Relaxed structures: Fe3Pt

In Fe3Pt at 3 GPa, every Pt atom was replaced by Ni or Pd. Each began in the structure of Fe3Pt, and the atoms and the lattice relaxed at 3 GPa within its symmetry.

Fe3Ni (Pm-3m), at 3 GPa, spin-polarized, relaxed in PBE (Quantum ESPRESSO):
{"group": "Pm-3m", "cell": {"a": 3.578}, "sites": [["Fe", "3c", 0, 0.5, 0.5], ["Ni", "1a", 0, 0, 0]]}

Fe3Pd (Pm-3m), at 3 GPa, spin-polarized, relaxed in PBE (Quantum ESPRESSO):
{"group": "Pm-3m", "cell": {"a": 3.708}, "sites": [["Fe", "3c", 0, 0.5, 0.5], ["Pd", "1a", 0, 0, 0]]}
